Relaxed structures: Pb2BiTaO6

Biaxial strain was applied to Pb2BiTaO6 in the (001) plane. Positive strain is tensile. Indices refer to the conventional cell of the ordered crystal (Amm2). The atoms and the rest of the lattice relaxed, so that the only stress is the imposed one.

Pb2BiTaO6 (Amm2), -0.75% biaxial strain in the (001) plane, relaxed in PBEsol (VASP):
{"group": "Amm2", "cell": {"a": 8.006, "b": 6.279, "c": 6.612}, "sites": [["Bi", "2b", 0.5, 0, 0.499], ["O", "4c", 0.2201, 0, 0.5853], ["O", "4d", 0, 0.2349, 0.306], ["O", "4e", 0.5, 0.2095, 0.8027], ["Pb", "4c", 0.2668, 0, 0.9263], ["Ta", "2a", 0, 0, 0.4745]]}

Pb2BiTaO6 (Amm2), -1.5% biaxial strain in the (001) plane, relaxed in PBEsol (VASP):
{"group": "Amm2", "cell": {"a": 7.946, "b": 6.232, "c": 6.705}, "sites": [["Bi", "2b", 0.5, 0, 0.4994], ["O", "4c", 0.2197, 0, 0.5866], ["O", "4d", 0, 0.2365, 0.3081], ["O", "4e", 0.5, 0.2122, 0.8015], ["Pb", "4c", 0.2659, 0, 0.9239], ["Ta", "2a", 0, 0, 0.4742]]}

Pb2BiTaO6 (Amm2), -2.25% biaxial strain in the (001) plane, relaxed in PBEsol (VASP):
{"group": "Amm2", "cell": {"a": 7.885, "b": 6.184, "c": 6.801}, "sites": [["Bi", "2b", 0.5, 0, 0.4996], ["O", "4c", 0.2192, 0, 0.588], ["O", "4d", 0, 0.2381, 0.3102], ["O", "4e", 0.5, 0.215, 0.8005], ["Pb", "4c", 0.2652, 0, 0.9215], ["Ta", "2a", 0, 0, 0.4739]]}

Pb2BiTaO6 (Amm2), -2.25% biaxial strain in the (001) plane, other dimensions held, relaxed in PBEsol (VASP):
{"group": "Amm2", "cell": {"a": 7.885, "b": 6.184, "c": 6.524}, "sites": [["Bi", "2b", 0.5, 0, 0.4964], ["O", "4c", 0.2211, 0, 0.5872], ["O", "4d", 0, 0.2385, 0.3024], ["O", "4e", 0.5, 0.209, 0.7988], ["Pb", "4c", 0.2657, 0, 0.9332], ["Ta", "2a", 0, 0, 0.4743]]}
